Relaxed structures: Mn3CuZn4

In Mn3CuZn4, every Mn atom was replaced by Cr, Fe or Re. Each began in the structure of Mn3CuZn4, and the atoms and the lattice relaxed within its symmetry.

Re3CuZn4 (Im-3m), held on the lattice of Mn3CuZn4, relaxed in PBE (VASP):
{"group": "Im-3m", "cell": {"a": 6.021}, "sites": [["Cu", "2a", 0, 0, 0], ["Re", "6b", 0, 0, 0.5], ["Zn", "8c", 0.25, 0.25, 0.25]]}
